Relaxed structures: SrCu2Sb2

One point defect at a time was put into SrCu2Sb2: Cu vacancy (4-fold site); Sb vacancy (5-fold site); Sb vacancy (4-fold site). The perfect cell has 30 atoms. Its lattice was held, and the atoms relaxed.

A neutral Cu vacancy (4-fold site) in SrCu2Sb2 (P4/nmm), 30-atom cell, relaxed in PBEsol (VASP):
{"group": "C222", "cell": {"a": 6.398, "b": 19.193, "c": 10.662}, "sites": [["Cu", "2b", 0, 0.5, 0], ["Cu", "4g", 0, 0.1668, 0], ["Cu", "4g", 0, 0.3319, 0], ["Cu", "4k", 0.25, 0.25, 0.6327], ["Cu", "8l", 0.2483, 0.4164, 0.3638], ["Sb", "2c", 0, 0.5, 0.5], ["Sb", "2d", 0, 0, 0.5], ["Sb", "4h", 0, 0.1659, 0.5], ["Sb", "4h", 0, 0.3335, 0.5], ["Sb", "4k", 0.25, 0.25, 0.8712], ["Sb", "8l", 0.2497, 0.4162, 0.1242], ["Sr", "4k", 0.25, 0.25, 0.2382], ["Sr", "8l", 0.2489, 0.0827, 0.7668]]}

A neutral Sb vacancy (5-fold site) in SrCu2Sb2 (P4/nmm), 30-atom cell, relaxed in PBEsol (VASP):
{"group": "Cmm2", "cell": {"a": 6.398, "b": 19.193, "c": 10.662}, "sites": [["Cu", "2a", 0, 0, 0.3643], ["Cu", "2b", 0, 0.5, 0.6363], ["Cu", "4c", 0.25, 0.25, 0.9977], ["Cu", "4e", 0, 0.1648, 0.6358], ["Cu", "4e", 0, 0.3312, 0.3609], ["Cu", "8f", 0.2006, 0.0665, 0.0085], ["Sb", "2b", 0, 0.5, 0.8805], ["Sb", "4c", 0.25, 0.25, 0.5017], ["Sb", "4e", 0, 0.1636, 0.8768], ["Sb", "4e", 0, 0.3409, 0.1194], ["Sb", "8f", 0.2489, 0.4166, 0.4957], ["Sr", "2a", 0, 0, 0.7544], ["Sr", "2b", 0, 0.5, 0.2354], ["Sr", "4e", 0, 0.1693, 0.231], ["Sr", "4e", 0, 0.3326, 0.7686]]}

A neutral Sb vacancy (4-fold site) in SrCu2Sb2 (P4/nmm), 30-atom cell, relaxed in PBEsol (VASP):
29
Lattice="4.5239 4.5239 0 -9.0479 4.5239 0 0 0 10.6623" pbc="T T T"
Cu 2.161 2.244 -0.001
Cu -8.956 4.535 0.003
Cu -4.426 4.539 0.007
Cu -2.363 6.755 0.006
Sb -0.068 2.272 1.375
Sb -4.614 6.798 1.389
Sb -0.08 6.797 1.386
Sr -6.823 4.521 2.568
Sr -2.296 4.526 2.574
Sr 2.228 4.538 2.565
Cu -0.118 2.214 3.91
Cu -4.435 6.839 3.922
Cu -0.01 6.784 3.953
Sb 0 0.006 5.332
Sb -2.304 2.294 5.333
Sb 0.102 4.413 5.334
Sb -4.636 4.628 5.332
Sb -2.234 6.748 5.332
Cu -2.261 4.521 6.712
Cu 2.315 4.622 6.745
Cu -6.836 4.417 6.752
Sr -4.503 2.255 8.091
Sr 0.017 2.252 8.098
Sr -4.49 6.779 8.1
Sb -6.718 4.518 9.286
Sb -2.195 4.507 9.279
Sb 2.332 4.497 9.28
Cu -2.378 2.247 10.657
Cu 0.093 4.545 10.661
